Computed properties of SnGeSTe (Pmn21)

This crystal was derived from SnGeSSe (Pmn21; itself made from GeSe by substitution) by replacing Se by Te.

Structure relaxed by r2SCAN+rVV10 in our DFT code. Also run on that structure: the hybrid HSE06 (our DFT code). Relaxed separately: rVV10 (our DFT code).

Computing times, on virtual CPUs of a shared Intel Xeon server
Method | k-points | One run
r2SCAN+rVV10 (our DFT code) | 7×2×6 | 2.1 min on 1 CPU
rVV10 (our DFT code) | 7×2×6 | 1.9 min on 1 CPU
r2SCAN (GPAW) | 7×2×6 | not given
HSE06 (our DFT code) | 4×1×3 | 87 s on 1 CPU
DD-RSH-CAM+SOC (our DFT code) | 4×1×3 | 5.4 min on 2 CPUs
One run is the wall time to compute the 8-atom cell from scratch, at fixed geometry with those k-points, plus any analysis of its bands, orbitals and charges, which differs between methods. One run of DD-RSH-CAM+SOC (our DFT code) leaves out the run for its permittivity.

Spin-orbit coupling is left out of the properties listed below, though the crystal holds Te. The formation energy's elemental references include the S8 molecule.

The crystal is orthorhombic (Pmn21). Its primitive cell in extended XYZ format, in Å:
8
Lattice="4.0167 0 0 0 11.5966 0 0 0 4.5887" pbc="T T T"
S 0 10.518 2.436
S 2.008 1.079 0.141
Ge 0 7.217 0.368
Ge 2.008 4.38 2.663
Te 2.008 7.094 2.231
Te 0 4.503 4.526
Sn 2.008 10.145 4.142
Sn 0 1.451 1.848

Sn has 3 S at 2.60 to 2.66 Å; Ge has 3 Te at 2.74 to 2.75 Å.

Property | r2SCAN+rVV10 | HSE06 | rVV10
Band gap (eV) | 0.72 | 1.03 | 0.61
Formation energy (eV/atom) | −0.286 | n/a | −0.336
Volume per atom (Å³) | 26.72 | n/a | 28.17
Bulk modulus (GPa) | n/a | n/a | 25
Harmonic-mean electron mass (m_e) | 0.425 | n/a | 0.436
Harmonic-mean hole mass (m_e) | 0.22 | n/a | 0.29

In r2SCAN+rVV10 the gap is indirect; the valence edge is mainly Te p. In VASP, rVV10 gives a harmonic-mean electron mass of 0.392 m_e (while in our DFT code it gives 0.436 m_e). Local-orbital LDA in the program CP2K disagrees on the band gap, giving 0.27 eV.

The polar vibrations of monochalcogenides of Ge, Sn or Pb are sensitive to the pseudopotential, the basis and, with a narrow gap or none, the k-mesh. Under one functional, two programs can differ on them by tens of cm⁻¹, and even on whether the cell is stable, so a difference between methods needn't come from the functional. At 0 K, r2SCAN+rVV10 finds no imaginary vibration at the zone centre.